Relaxed structures: Bi4Te3

In Bi4Te3, one Te atom in 12 (3-fold site) was replaced by P or Se. All runs used one cell of 28 atoms, in which the atoms and the lattice relaxed.

P substituting for Te (3-fold site) in Bi4Te3 (R-3m), 1 in 12, relaxed in PBE+D3(BJ):
{"group": "R3m", "cell": {"a": 8.783, "c": 41.708}, "sites": [["Bi", "3a", 0, 0, 0.2142], ["Bi", "3a", 0, 0, 0.3495], ["Bi", "3a", 0, 0, 0.6471], ["Bi", "3a", 0, 0, 0.7838], ["Bi", "9b", 0.0089, 0.5044, 0.6444], ["Bi", "9b", 0.1685, 0.337, 0.6865], ["Bi", "9b", 0.1701, 0.3401, 0.1203], ["Bi", "9b", 0.1794, 0.3587, 0.5512], ["P", "3a", 0, 0, 0.9199], ["Te", "3a", 0, 0, 0.0787], ["Te", "3a", 0, 0, 0.501], ["Te", "9b", 0.0015, 0.5008, 0.9229], ["Te", "9b", 0.002, 0.501, 0.4999], ["Te", "9b", 0.0033, 0.5017, 0.0767]]}

Se substituting for Te (3-fold site) in Bi4Te3 (R-3m), 1 in 12, relaxed in PBE+D3(BJ):
{"group": "R3m", "cell": {"a": 8.86, "c": 41.415}, "sites": [["Bi", "3a", 0, 0, 0.2147], ["Bi", "3a", 0, 0, 0.351], ["Bi", "3a", 0, 0, 0.6467], ["Bi", "3a", 0, 0, 0.7852], ["Bi", "9b", 0.0062, 0.5031, 0.6453], ["Bi", "9b", 0.1673, 0.3346, 0.6868], ["Bi", "9b", 0.1676, 0.3351, 0.1194], ["Bi", "9b", 0.1707, 0.3414, 0.5489], ["Se", "3a", 0, 0, 0.9188], ["Te", "3a", 0, 0, 0.0784], ["Te", "3a", 0, 0, 0.5024], ["Te", "9b", 0.0006, 0.5003, 0.9228], ["Te", "9b", 0.001, 0.5005, 0.5002], ["Te", "9b", 0.0018, 0.5009, 0.0775]]}
